Relaxed structures: Ce2N2Se

In Ce2N2Se, every Se atom was replaced by S or Te. Each began in the structure of Ce2N2Se, and the atoms and the lattice relaxed within its symmetry.

Ce2N2S (P-3m1), relaxed in PBEsol:
{"group": "P-3m1", "cell": {"a": 3.868, "c": 6.651}, "sites": [["Ce", "2d", "1/3", "2/3", 0.2864], ["N", "2d", "1/3", "2/3", 0.6293], ["S", "1a", 0, 0, 0]]}

Ce2N2S (P-3m1), relaxed in r2SCAN:
{"group": "P-3m1", "cell": {"a": 3.901, "c": 6.748}, "sites": [["Ce", "2d", "1/3", "2/3", 0.2884], ["N", "2d", "1/3", "2/3", 0.6283], ["S", "1a", 0, 0, 0]]}

Ce2N2Te (P-3m1), relaxed in PBEsol:
{"group": "P-3m1", "cell": {"a": 3.929, "c": 7.367}, "sites": [["Ce", "2d", "1/3", "2/3", 0.311], ["N", "2d", "1/3", "2/3", 0.6181], ["Te", "1a", 0, 0, 0]]}

Ce2N2Te (P-3m1), relaxed in r2SCAN:
{"group": "P-3m1", "cell": {"a": 3.977, "c": 7.443}, "sites": [["Ce", "2d", "1/3", "2/3", 0.3126], ["N", "2d", "1/3", "2/3", 0.6169], ["Te", "1a", 0, 0, 0]]}

Ce2N2S (P-3m1), held on the lattice of Ce2N2Se, relaxed in HSE06:
{"group": "P-3m1", "cell": {"a": 3.9, "c": 6.916}, "sites": [["Ce", "2d", "1/3", "2/3", 0.2944], ["N", "2d", "1/3", "2/3", 0.6248], ["S", "1a", 0, 0, 0]]}

Ce2N2S (P-3m1), held on the lattice of Ce2N2Se, relaxed in PBEsol:
{"group": "P-3m1", "cell": {"a": 3.891, "c": 6.901}, "sites": [["Ce", "2d", "1/3", "2/3", 0.2905], ["N", "2d", "1/3", "2/3", 0.6262], ["S", "1a", 0, 0, 0]]}

Ce2N2S (P-3m1), held on the lattice of Ce2N2Se, relaxed in r2SCAN:
{"group": "P-3m1", "cell": {"a": 3.93, "c": 6.984}, "sites": [["Ce", "2d", "1/3", "2/3", 0.2923], ["N", "2d", "1/3", "2/3", 0.6255], ["S", "1a", 0, 0, 0]]}
